Cubic Ti6IrSb from first principles

Ti6IrSb was built from Ti3Ir (Pm-3n) by replacing 50% of the Ir by Sb in an ordered pattern.

Structure relaxed by r2SCAN in our DFT code. Relaxed separately: the hybrid HSE06 (our DFT code), PBEsol (our DFT code) and the machine-learned potential PET-OMat-S.

Computing times, on virtual CPUs of a shared AMD EPYC server
Method | k-points | One run
r2SCAN (our DFT code) | 8×8×8 | 37 s on 1 CPU
r2SCAN (VASP) | 8×8×8 | not given
PBEsol (our DFT code) | 8×8×8 | 23 s on 1 CPU
rMS-RPBEl (VASP) | 8×8×8 | not given
r2SCAN+SOC (our DFT code) | 8×8×8 | 71 s on 2 CPUs
HSE06 (our DFT code) | 7×7×7 | 57 s on 6 CPUs
HISS (our DFT code) | 7×7×7 | 56 s on 6 CPUs
PET-OMat-S | n/a | under 1 s on 1 CPU
One run is the wall time to compute the 8-atom cell from scratch, at fixed geometry with those k-points, plus any analysis of its bands, orbitals and charges, which differs between methods.

HSE06 tends to make a metal's bands too wide and its moments too large, so a GGA is often nearer to measurement. The density of states is a broadened average over interpolated bands, and can be 20% or more from the value at the Fermi level itself.

data_Ti6IrSb
_symmetry_space_group_name_H-M 'Pm-3'
_symmetry_Int_Tables_number 200
_cell_length_a 5.096
_cell_length_b 5.096
_cell_length_c 5.096
_cell_angle_alpha 90
_cell_angle_beta 90
_cell_angle_gamma 90
loop_
_atom_site_label
_atom_site_fract_x
_atom_site_fract_y
_atom_site_fract_z
Ti1 0 0.5 0.2631
Sb1 0 0 0
Ir1 0.5 0.5 0.5

Property | Method and value
Formation energy (eV/atom) | r2SCAN gives −0.525, HSE06 gives −0.534, PBEsol gives −0.511, PET-OMat-S gives −0.484
Volume per atom (Å³) | r2SCAN gives 16.54, HSE06 gives 16.47, PBEsol gives 16.07, PET-OMat-S gives 16.70
Bulk modulus (GPa) | HSE06 gives 156, PBEsol gives 152, PET-OMat-S gives 138
Density of states within 0.4 eV of E_F (states/eV per atom) | r2SCAN gives 1.13, HSE06 gives 0.64, PBEsol gives 1.24
Shear modulus (GPa) | HSE06 gives 57, PBEsol gives 48, PET-OMat-S gives 48
Debye temperature from elasticity (K) | HSE06 gives 360, PBEsol gives 329, PET-OMat-S gives 333

It has no band gap in r2SCAN, and the states at the Fermi level are mainly Ti d. It has none in HSE06 either.

At 0 K, r2SCAN finds no imaginary vibration at the zone centre.